Computed properties of HfTiZr2Se2Te6 (P1)

This crystal was built from HfZrSeTe3 (Cm; itself made from ZrTe2 by substitution) by replacing 50% of the Hf by Ti in an ordered pattern.

Method
We optimised the atoms and lattice with plane-wave r2SCAN+D3(BJ) in our DFT code. We then ran the hybrid HSE06+D3(BJ) (our DFT code) on the result. For comparison we relaxed it with rVV10 (our DFT code).

Computing times, on virtual CPUs of a shared AMD EPYC server
Method | k-points | One run
r2SCAN+D3(BJ) (our DFT code) | 6×6×5 | 3.8 min on 4 CPUs
r2SCAN+D3(BJ) (VASP) | 6×6×5 | not given
rVV10 (our DFT code) | 6×6×5 | 5.5 min on 2 CPUs
r2SCAN (our DFT code) | 6×6×5 | 3.5 min on 2 CPUs
HSE06+D3(BJ) (our DFT code) | 6×6×5 | 2.4 min on 16 CPUs
One run is the wall time to compute the 12-atom cell from scratch, at fixed geometry with those k-points, plus any analysis of its bands, orbitals and charges, which differs between methods.

HSE06+D3(BJ) tends to make a metal's bands too wide and its moments too large, so a GGA is often nearer to measurement. The density of states is a broadened average over interpolated bands, and can be 20% or more from the value at the Fermi level itself.

Structure
The crystal is triclinic (P1). Its primitive cell in POSCAR format:
HfTiZr2Se2Te6
1.0
7.4337 1.9396 -0.0664
4.4254 -1.9362 5.9399
3.0074 -3.88 -6.0093
Se Zr Te Ti Hf
2 2 6 1 1
Direct
0.7249 0.0465 0.8388
0.2173 0.5472 0.3348
0.9964 0.9922 0.5033
0.498 0.4909 0.0031
0.7958 0.468 0.6639
0.2891 0.9686 0.1603
0.1894 0.5413 0.8375
0.7016 0.0275 0.3245
0.2958 0.9663 0.6762
0.8062 0.4551 0.1655
0.993 0.999 0.9951
0.4924 0.4973 0.497

Properties
Formation energy (eV/atom): r2SCAN+D3(BJ) gives −1.100, rVV10 gives −0.880
Volume per atom (Å³): r2SCAN+D3(BJ) gives 28.73, rVV10 gives 29.32
Density of states within 0.4 eV of E_F (states/eV per atom): r2SCAN+D3(BJ) gives 0.27, HSE06+D3(BJ) gives 0.17, rVV10 gives 0.37

It has no band gap in r2SCAN+D3(BJ), and the states at the Fermi level are mainly Ti d, Te p and Zr d. It has none in HSE06+D3(BJ) either.

Stability
Its r2SCAN+D3(BJ) energy of mixing from HfZrSeTe3 and TiZrSeTe3 in the Cm structure is +3 meV/atom.